Ag7Ga (Fmmm)

Ag7Ga was derived from Ag7Al (Fmmm) by replacing Al by Ga.

We optimised the atoms and lattice with plane-wave r2SCAN in our DFT code, keeping the symmetry. For comparison we relaxed it with the hybrid HSE06 (our DFT code), PBEsol (our DFT code) and the machine-learned potential MACE-MPA-0.

Computing times, on virtual CPUs of a shared AMD EPYC server
Method | k-points | One run
r2SCAN (our DFT code) | 9×9×9 | 2.1 min on 1 CPU
r2SCAN (VASP) | 9×9×9 | not given
PBEsol (our DFT code) | 9×9×9 | 80 s on 1 CPU
TPSS (VASP) | 9×9×9 | not given
OFR2 (VASP) | 9×9×9 | not given
HSE06 (our DFT code) | 7×7×7 | 51 s on 8 CPUs
MACE-MPA-0 | n/a | under 1 s on 1 CPU
One run is the wall time to compute the 8-atom cell from scratch, at fixed geometry with those k-points, plus any analysis of its bands, orbitals and charges, which differs between methods.

HSE06 tends to make a metal's bands too wide and its moments too large, so a GGA is often nearer to measurement. The density of states is a broadened average over interpolated bands, and can be 20% or more from the value at the Fermi level itself.

Property | Method and value
Formation energy (eV/atom) | r2SCAN gives 0.002, HSE06 gives −0.013, PBEsol gives −0.024, MACE-MPA-0 gives −0.016
Volume per atom (Å³) | r2SCAN gives 17.09, HSE06 gives 17.47, PBEsol gives 16.52, MACE-MPA-0 gives 17.83
Bulk modulus (GPa) | HSE06 gives 89, PBEsol gives 116, MACE-MPA-0 gives 76
Density of states at E_F (states/eV per atom) | r2SCAN gives 0.27, HSE06 gives 0.21, PBEsol gives 0.28
Shear modulus (GPa) | PBEsol gives 25, MACE-MPA-0 gives 19
Debye temperature from elasticity (K) | PBEsol gives 204, MACE-MPA-0 gives 181
Highest phonon at Γ (cm⁻¹) | HSE06 gives 159, PBEsol gives 177, MACE-MPA-0 gives 146

It has no band gap in r2SCAN. It has none in HSE06 either.

At 0 K, PBEsol finds no imaginary vibration at the zone centre.

The crystal is orthorhombic, Fmmm (No. 69), with a = 5.794 Å, b = 8.176 Å, c = 11.542 Å. Its sites are Ga 4b (0, 0, 1/2); Ag 4a (0, 0, 0), 8i (0, 0, 0.2539), 16j (1/4, 1/4, 0.1239).